Relaxed structures: SrZn3Ga

In SrZn3Ga, every Zn atom was replaced by Cu, Cd or Hg. Each began in the structure of SrZn3Ga, and the atoms and the lattice relaxed within its symmetry.

SrZn3Ga (I4mm), relaxed in r2SCAN+D3(BJ):
{"group": "I4mm", "cell": {"a": 4.316, "c": 10.535}, "sites": [["Ga", "2a", 0, 0, 0.3785], ["Sr", "2a", 0, 0, 0.9993], ["Zn", "2a", 0, 0, 0.6203], ["Zn", "4b", 0, 0.5, 0.2494]]}

SrZn3Ga (I4mm), relaxed in HSE06:
{"group": "I4mm", "cell": {"a": 4.358, "c": 10.976}, "sites": [["Ga", "2a", 0, 0, 0.3796], ["Sr", "2a", 0, 0, 0.9991], ["Zn", "2a", 0, 0, 0.6173], ["Zn", "4b", 0, 0.5, 0.2504]]}

SrZn3Ga (I4mm), relaxed in HSE12:
{"group": "I4mm", "cell": {"a": 4.355, "c": 10.983}, "sites": [["Ga", "2a", 0, 0, 0.3794], ["Sr", "2a", 0, 0, 0.9991], ["Zn", "2a", 0, 0, 0.617], ["Zn", "4b", 0, 0.5, 0.2507]]}

SrCu3Ga (I4mm), relaxed in PBEsol (doubtful: two programs disagree under PBEsol):
{"group": "I4mm", "cell": {"a": 4.36, "c": 9.312}, "sites": [["Cu", "2a", 0, 0, 0.63], ["Cu", "4b", 0, 0.5, 0.2495], ["Ga", "2a", 0, 0, 0.3665], ["Sr", "2a", 0, 0, 0.0014]]}

SrCu3Ga (I4mm), relaxed in r2SCAN+D3(BJ):
{"group": "I4mm", "cell": {"a": 4.369, "c": 9.277}, "sites": [["Cu", "2a", 0, 0, 0.6304], ["Cu", "4b", 0, 0.5, 0.2499], ["Ga", "2a", 0, 0, 0.3654], ["Sr", "2a", 0, 0, 0.0011]]}

SrCu3Ga (I4mm), relaxed in HSE12:
{"group": "I4mm", "cell": {"a": 4.556, "c": 9.157}, "sites": [["Cu", "2a", 0, 0, 0.633], ["Cu", "4b", 0, 0.5, 0.2534], ["Ga", "2a", 0, 0, 0.3578], ["Sr", "2a", 0, 0, 0.9993]]}

SrCd3Ga (I4mm), relaxed in PBEsol:
{"group": "I4mm", "cell": {"a": 4.553, "c": 11.695}, "sites": [["Cd", "2a", 0, 0, 0.6079], ["Cd", "4b", 0, 0.5, 0.2552], ["Ga", "2a", 0, 0, 0.3838], ["Sr", "2a", 0, 0, 0.9946]]}

SrCd3Ga (I4mm), relaxed in r2SCAN+D3(BJ):
{"group": "I4mm", "cell": {"a": 4.569, "c": 11.73}, "sites": [["Cd", "2a", 0, 0, 0.6076], ["Cd", "4b", 0, 0.5, 0.2555], ["Ga", "2a", 0, 0, 0.3836], ["Sr", "2a", 0, 0, 0.9946]]}

SrCd3Ga (I4mm), relaxed in HSE12:
{"group": "I4mm", "cell": {"a": 4.61, "c": 12.018}, "sites": [["Cd", "2a", 0, 0, 0.6068], ["Cd", "4b", 0, 0.5, 0.256], ["Ga", "2a", 0, 0, 0.3841], ["Sr", "2a", 0, 0, 0.9938]]}

SrHg3Ga (I4mm), relaxed in r2SCAN:
{"group": "I4mm", "cell": {"a": 4.719, "c": 11.412}, "sites": [["Ga", "2a", 0, 0, 0.3753], ["Hg", "2a", 0, 0, 0.6034], ["Hg", "4b", 0, 0.5, 0.2585], ["Sr", "2a", 0, 0, 0.0012]]}

SrHg3Ga (I4mm), relaxed in PBEsol:
{"group": "I4mm", "cell": {"a": 4.647, "c": 11.381}, "sites": [["Ga", "2a", 0, 0, 0.3771], ["Hg", "2a", 0, 0, 0.6039], ["Hg", "4b", 0, 0.5, 0.2578], ["Sr", "2a", 0, 0, 0.0001]]}

SrHg3Ga (I4mm), relaxed in r2SCAN+D3(BJ):
{"group": "I4mm", "cell": {"a": 4.664, "c": 11.399}, "sites": [["Ga", "2a", 0, 0, 0.3765], ["Hg", "2a", 0, 0, 0.6029], ["Hg", "4b", 0, 0.5, 0.2583], ["Sr", "2a", 0, 0, 0.0006]]}

SrHg3Ga (I4mm), relaxed in HSE06:
{"group": "I4mm", "cell": {"a": 4.685, "c": 11.714}, "sites": [["Ga", "2a", 0, 0, 0.3783], ["Hg", "2a", 0, 0, 0.6032], ["Hg", "4b", 0, 0.5, 0.2579], ["Sr", "2a", 0, 0, 0.9995]]}

SrHg3Ga (I4mm), relaxed in HSE12:
{"group": "I4mm", "cell": {"a": 4.675, "c": 11.708}, "sites": [["Ga", "2a", 0, 0, 0.3785], ["Hg", "2a", 0, 0, 0.6033], ["Hg", "4b", 0, 0.5, 0.2579], ["Sr", "2a", 0, 0, 0.9992]]}

SrHg3Ga (I4mm), held on the lattice of SrZn3Ga, relaxed in r2SCAN:
{"group": "I4mm", "cell": {"a": 4.349, "c": 10.615}, "sites": [["Ga", "2a", 0, 0, 0.3783], ["Hg", "2a", 0, 0, 0.602], ["Hg", "4b", 0, 0.5, 0.2582], ["Sr", "2a", 0, 0, 0]]}

SrHg3Ga (I4mm), held on the lattice of SrZn3Ga, relaxed in PBEsol:
{"group": "I4mm", "cell": {"a": 4.31, "c": 10.536}, "sites": [["Ga", "2a", 0, 0, 0.3789], ["Hg", "2a", 0, 0, 0.6023], ["Hg", "4b", 0, 0.5, 0.258], ["Sr", "2a", 0, 0, 0.9996]]}

SrHg3Ga (I4mm), held on the lattice of SrZn3Ga, relaxed in r2SCAN+D3(BJ):
{"group": "I4mm", "cell": {"a": 4.317, "c": 10.533}, "sites": [["Ga", "2a", 0, 0, 0.3784], ["Hg", "2a", 0, 0, 0.6018], ["Hg", "4b", 0, 0.5, 0.2583], ["Sr", "2a", 0, 0, 0]]}

SrHg3Ga (I4mm), held on the lattice of SrZn3Ga, relaxed in HSE12:
{"group": "I4mm", "cell": {"a": 4.355, "c": 10.983}, "sites": [["Ga", "2a", 0, 0, 0.3809], ["Hg", "2a", 0, 0, 0.602], ["Hg", "4b", 0, 0.5, 0.2575], ["Sr", "2a", 0, 0, 0.9989]]}
